Relaxed structures from a DFT study of S on O's site in In2O3 (Ia-3); neutral

They can include metastable forms, forms that only their symmetry keeps from distorting, and reference structures, such as a clean host or a free molecule. Many lattices were held, and may come from another functional.

A supercell with the defect (32 In, 47 O and 1 S atoms), relaxed in r2SCAN:
80
Lattice="0 0 -10.1756 0 10.1756 0 10.1756 0 0" pbc="T T T"
In 5.076 5.092 -10.173
In 7.617 7.301 -10.166
In 0.004 10.173 -10.162
In 7.592 2.192 -10.144
In 2.541 2.897 -10.146
In 10.163 5.142 -10.135
O 3.683 1.348 -9.21
O 6.496 3.751 -9.191
O 1.437 6.44 -9.194
O 8.749 8.835 -9.212
O 4.129 8.736 -8.854
O 6.416 0.96 -8.752
O 9.192 1.432 -8.838
O 0.949 3.678 -8.829
O 6.059 6.506 -8.828
O 1.346 9.176 -8.758
O 3.741 4.12 -8.74
O 8.819 6.076 -8.724
In 5.107 2.556 -7.989
In 0.007 7.619 -7.985
In 2.913 10.15 -7.671
In 7.951 10.171 -7.655
In 2.198 5.104 -7.635
In 7.296 5.077 -7.615
In 0.006 2.531 -7.297
In 5.088 7.624 -7.293
O 1.376 0.956 -6.612
O 4.192 1.393 -6.474
O 8.848 4.102 -6.493
O 3.755 6.054 -6.516
O 9.155 8.686 -6.478
O 6.431 9.187 -6.518
O 6.075 3.651 -6.42
O 0.968 6.518 -6.421
O 8.733 1.314 -6.108
O 1.458 3.766 -6.106
O 6.519 6.423 -6.061
O 3.67 8.827 -6.072
In 2.713 2.27 -5.249
In 10.168 10.036 -5.241
In 7.663 2.875 -5.064
In 0.01 5.07 -5.066
In 5.112 5.097 -5.081
In 2.558 7.271 -5.092
In 7.614 7.959 -5.077
In 5.113 10.152 -5.081
O 6.547 1.337 -4.113
O 3.699 3.764 -4.132
O 8.759 6.449 -4.123
O 1.433 8.797 -4.14
S 0.861 1.61 -3.81
O 3.799 0.961 -3.684
O 9.143 3.745 -3.671
O 1.349 6.039 -3.654
O 4.12 6.516 -3.74
O 6.065 8.737 -3.736
O 8.829 9.189 -3.686
O 6.418 4.12 -3.647
In 5.097 2.541 -2.888
In 0.004 7.635 -2.894
In 7.313 0.004 -2.55
In 2.884 5.076 -2.544
In 7.942 5.141 -2.547
In 2.242 10.16 -2.525
In 5.087 7.631 -2.201
In 10.066 2.678 -1.952
O 8.797 0.986 -1.371
O 1.335 4.18 -1.355
O 6.415 6.074 -1.414
O 0.983 8.753 -1.353
O 3.752 9.197 -1.427
O 6.052 1.429 -1.345
O 4.101 3.661 -1.346
O 9.193 6.544 -1.334
O 3.657 6.431 -0.974
O 6.516 8.84 -0.978
O 1.417 1.355 -0.887
O 8.663 3.823 -0.867
In 5.09 0.002 -0.014
In 2.543 7.968 -0.008

A supercell with the defect (64 In, 95 O and 1 S atoms), relaxed in r2SCAN:
160
Lattice="-10.1756 -10.1756 0 -10.1756 0 -10.1756 0 -10.1756 -10.1756" pbc="T T T"
O -11.601 -11.511 -19.398
O -14.3 -13.835 -19.005
O -16.618 -16.236 -18.927
In -13.071 -15.262 -17.803
In -12.404 -10.181 -17.841
In -15.274 -12.714 -17.465
In -10.166 -7.65 -17.484
O -8.802 -9.226 -16.787
O -16.163 -18.965 -16.657
O -16.607 -14.286 -16.695
O -11.202 -11.674 -16.656
O -13.93 -11.149 -16.693
O -14.3 -16.69 -16.606
O -18.89 -16.588 -16.294
O -11.622 -8.865 -16.292
O -13.842 -13.919 -16.239
In -17.638 -18.083 -15.428
In -10.189 -10.319 -15.419
In -12.717 -17.464 -15.264
In -10.176 -15.261 -15.264
In -15.246 -15.244 -15.258
In -17.807 -13.067 -15.266
In -12.75 -12.392 -15.248
In -10.163 -5.11 -15.243
O -13.816 -19.016 -14.297
O -16.643 -16.589 -14.307
O -11.606 -13.929 -14.294
O -8.745 -11.549 -14.316
O -13.823 -8.832 -14.286
S -9.322 -8.562 -13.986
O -11.139 -16.694 -13.926
O -16.236 -13.834 -13.918
O -14.303 -11.596 -13.917
O -11.529 -11.174 -13.861
O -6.382 -9.219 -13.862
O -13.907 -16.236 -13.835
O -19 -14.307 -13.832
O -8.833 -14.3 -13.836
O -11.214 -6.43 -13.843
In -15.25 -17.815 -13.067
In -10.172 -12.72 -13.067
In -17.463 -15.274 -12.717
In -12.368 -15.266 -12.721
In -13.046 -10.173 -12.724
In -7.938 -10.19 -12.695
In -2.879 -10.176 -12.723
In -12.416 -5.033 -12.724
In -10.171 -17.81 -12.385
In -15.258 -12.725 -12.377
In -5.093 -12.717 -12.378
In -10.285 -7.499 -12.119
O -11.514 -19.377 -11.615
O -8.833 -16.239 -11.611
O -13.915 -14.297 -11.603
O -16.604 -11.156 -11.611
O -6.425 -11.146 -11.595
O -11.142 -13.833 -11.518
O -19.374 -11.608 -11.529
O -9.197 -11.594 -11.521
O -11.558 -9.195 -11.536
O -14.304 -8.752 -11.521
O -4.111 -8.746 -11.521
O -6.07 -6.523 -11.526
O -8.837 -5.994 -11.524
O -11.162 -3.639 -11.512
O -11.602 -16.606 -11.156
O -13.826 -11.523 -11.155
O -16.681 -13.929 -11.149
O -6.526 -13.913 -11.148
O -3.669 -11.509 -11.147
O -8.764 -8.816 -11.053
O -11.685 -6.357 -11.034
In -7.637 -17.468 -10.182
In -15.256 -15.271 -10.178
In -10.177 -15.268 -10.183
In -5.106 -15.254 -10.172
In -12.717 -13.069 -10.173
In -17.801 -12.385 -10.194
In -7.637 -12.376 -10.167
In -15.26 -10.186 -10.192
In -10.175 -10.181 -10.15
In -5.088 -10.166 -10.175
In -2.538 -7.972 -10.186
In -12.735 -2.872 -10.169
In -12.763 -7.989 -10.135
In -7.627 -7.277 -10.141
In -10.184 -5.031 -10.129
O -8.758 -13.918 -9.209
O -11.601 -11.528 -9.196
O -16.68 -8.835 -9.226
O -6.501 -8.828 -9.19
O -13.86 -6.424 -9.195
O -3.655 -6.434 -9.203
O -8.729 -3.738 -9.19
O -9.212 -16.694 -8.854
O -0.972 -8.751 -8.859
O -14.283 -13.849 -8.832
O -16.219 -11.621 -8.85
O -6.06 -11.599 -8.837
O -3.75 -9.199 -8.762
O -11.157 -8.745 -8.813
O -9.215 -6.495 -8.809
O -8.828 -0.989 -8.775
O -11.516 -14.304 -8.744
O -8.831 -11.159 -8.734
O -13.928 -9.222 -8.741
O -6.422 -6.056 -8.74
O -11.534 -4.091 -8.731
In -10.18 -12.727 -7.965
In -15.256 -7.623 -8.001
In -5.075 -7.631 -7.965
In -10.163 -2.55 -7.997
In -7.981 -15.244 -7.651
In -17.439 -10.207 -7.674
In -12.37 -10.176 -7.623
In -7.287 -10.172 -7.63
In -7.97 -5.093 -7.617
In -2.871 -5.103 -7.621
In -10.178 -7.629 -7.279
In -5.075 -2.559 -7.292
O -13.907 -11.163 -6.517
O -8.828 -9.201 -6.515
O -11.525 -6.053 -6.516
O -1.32 -6.082 -6.493
O -6.42 -4.13 -6.511
O -9.212 -13.838 -6.421
O -11.138 -11.595 -6.431
O -6.055 -8.744 -6.426
O -4.092 -6.526 -6.424
O -9.2 -3.658 -6.433
O -6.518 -11.514 -6.058
O -11.597 -8.83 -6.053
O -3.65 -3.755 -6.059
O -6.499 -1.357 -6.074
O -8.751 -6.431 -6.049
In -12.705 -12.378 -5.094
In -10.17 -10.174 -5.087
In -5.086 -10.17 -5.088
In -7.63 -7.975 -5.086
In -2.514 -7.302 -5.066
In -5.08 -5.1 -5.087
In -7.617 -2.903 -5.091
In -5.063 -0.031 -5.083
O -8.745 -11.525 -4.12
O -6.52 -6.433 -4.118
O -1.412 -3.72 -4.123
O -11.511 -11.138 -3.663
O -6.425 -9.204 -3.661
O -9.197 -8.753 -3.747
O -3.768 -6.056 -3.652
O -6.055 -3.665 -3.743
O -4.098 -1.446 -3.74
In -10.174 -12.718 -2.891
In -5.09 -7.63 -2.886
In -7.969 -10.18 -2.552
In -7.291 -5.091 -2.548
O -3.764 -4.099 -1.415
O -6.061 -6.509 -1.342
O -8.743 -8.838 -0.982
In -10.171 -10.175 -0.014

A supercell with the defect (32 In, 47 O and 1 S atoms), relaxed in HSE06:
80
Lattice="0 0 -10.1514 0 10.1514 0 10.1514 0 0" pbc="T T T"
In 7.577 2.183 -10.121
In 2.537 2.889 -10.124
In 10.142 5.127 -10.112
In 7.602 7.28 -10.145
In 0.005 10.148 -10.14
O 3.678 1.343 -9.187
O 6.482 3.739 -9.17
O 1.434 6.423 -9.172
O 8.73 8.811 -9.19
O 9.17 1.425 -8.818
O 0.952 3.668 -8.808
O 6.049 6.489 -8.808
O 4.117 8.716 -8.832
O 6.403 0.958 -8.734
O 3.733 4.107 -8.723
O 8.799 6.06 -8.708
O 1.345 9.15 -8.74
In 5.096 2.548 -7.973
In 0.008 7.599 -7.969
In 2.906 10.126 -7.653
In 2.194 5.089 -7.618
In 7.279 5.064 -7.599
In 7.935 10.145 -7.638
In 0.008 2.522 -7.28
In 5.077 7.605 -7.276
O 1.372 0.952 -6.596
O 4.178 1.393 -6.458
O 8.828 4.089 -6.479
O 3.747 6.041 -6.501
O 9.135 8.666 -6.464
O 6.418 9.163 -6.502
O 6.063 3.643 -6.409
O 0.969 6.5 -6.409
O 8.713 1.311 -6.098
O 1.454 3.754 -6.094
O 3.664 8.805 -6.061
O 6.503 6.407 -6.05
In 2.707 2.265 -5.235
In 10.141 10.011 -5.227
In 7.646 2.868 -5.055
In 0.011 5.057 -5.057
In 5.102 5.085 -5.07
In 2.553 7.252 -5.083
In 7.597 7.939 -5.067
In 5.102 10.128 -5.071
O 6.533 1.333 -4.103
O 3.695 3.754 -4.122
O 8.739 6.431 -4.113
O 1.428 8.772 -4.132
S 0.866 1.596 -3.8
O 3.794 0.958 -3.675
O 9.122 3.732 -3.668
O 4.109 6.499 -3.732
O 6.052 8.716 -3.729
O 8.807 9.16 -3.678
O 6.405 4.107 -3.642
O 1.348 6.022 -3.649
In 5.088 2.534 -2.883
In 0.006 7.614 -2.89
In 7.295 0.002 -2.545
In 2.88 5.063 -2.539
In 7.928 5.125 -2.544
In 2.239 10.129 -2.52
In 5.077 7.61 -2.196
In 10.047 2.668 -1.95
O 8.777 0.982 -1.368
O 1.335 4.166 -1.352
O 6.404 6.058 -1.413
O 0.985 8.729 -1.351
O 3.745 9.171 -1.423
O 6.041 1.423 -1.343
O 4.092 3.653 -1.345
O 9.171 6.523 -1.333
O 3.653 6.415 -0.974
O 6.5 8.816 -0.978
O 1.414 1.351 -0.887
O 8.65 3.807 -0.871
In 5.079 0 -0.015
In 5.067 5.078 0
In 2.54 7.948 -0.009

A supercell with the defect (32 In, 47 O and 1 S atoms), relaxed in PBEsol:
80
Lattice="0 0 -10.1698 0 10.1698 0 10.1698 0 0" pbc="T T T"
In 7.615 7.293 -10.162
In 0.006 10.166 -10.157
In 7.59 2.186 -10.139
In 2.541 2.896 -10.142
In 10.159 5.137 -10.13
O 3.683 1.346 -9.206
O 6.494 3.748 -9.188
O 1.438 6.435 -9.189
O 8.747 8.827 -9.207
O 4.127 8.731 -8.851
O 9.188 1.427 -8.834
O 0.952 3.675 -8.825
O 6.059 6.499 -8.824
O 1.347 9.17 -8.756
O 6.413 0.958 -8.75
O 3.741 4.116 -8.738
O 8.815 6.072 -8.723
In 5.105 2.553 -7.988
In 0.01 7.613 -7.984
In 2.915 10.143 -7.668
In 7.95 10.163 -7.652
In 2.197 5.098 -7.631
In 7.292 5.071 -7.612
In 0.009 2.526 -7.29
In 5.087 7.618 -7.289
O 1.379 0.952 -6.603
O 4.192 1.388 -6.474
O 8.845 4.095 -6.489
O 3.755 6.049 -6.512
O 9.148 8.679 -6.477
O 6.43 9.178 -6.513
O 6.075 3.648 -6.418
O 0.969 6.51 -6.419
O 8.733 1.312 -6.105
O 1.456 3.759 -6.103
O 6.516 6.417 -6.06
O 3.671 8.82 -6.072
In 2.714 2.262 -5.245
In 10.164 10.025 -5.239
In 7.661 2.873 -5.062
In 0.013 5.064 -5.064
In 5.111 5.092 -5.08
In 2.558 7.264 -5.091
In 7.611 7.953 -5.074
In 5.112 10.144 -5.08
O 6.542 1.334 -4.112
O 3.7 3.761 -4.129
O 8.757 6.441 -4.121
O 1.433 8.792 -4.138
S 0.857 1.608 -3.814
O 3.794 0.962 -3.688
O 9.143 3.737 -3.671
O 1.35 6.036 -3.655
O 4.118 6.509 -3.74
O 6.064 8.732 -3.734
O 8.826 9.18 -3.686
O 6.418 4.113 -3.649
In 5.096 2.538 -2.89
In 0.006 7.629 -2.895
In 7.308 0.002 -2.55
In 2.887 5.073 -2.544
In 7.942 5.135 -2.547
In 2.236 10.155 -2.528
In 5.085 7.625 -2.199
In 10.064 2.674 -1.95
O 8.794 0.983 -1.37
O 1.339 4.175 -1.353
O 6.414 6.069 -1.414
O 0.983 8.748 -1.353
O 3.749 9.191 -1.429
O 6.052 1.424 -1.347
O 4.1 3.659 -1.347
O 9.189 6.536 -1.335
O 3.659 6.427 -0.976
O 6.512 8.833 -0.98
O 1.417 1.354 -0.895
O 8.659 3.82 -0.869
In 5.087 0.001 -0.017
In 5.075 5.087 0.001
In 2.543 7.965 -0.011
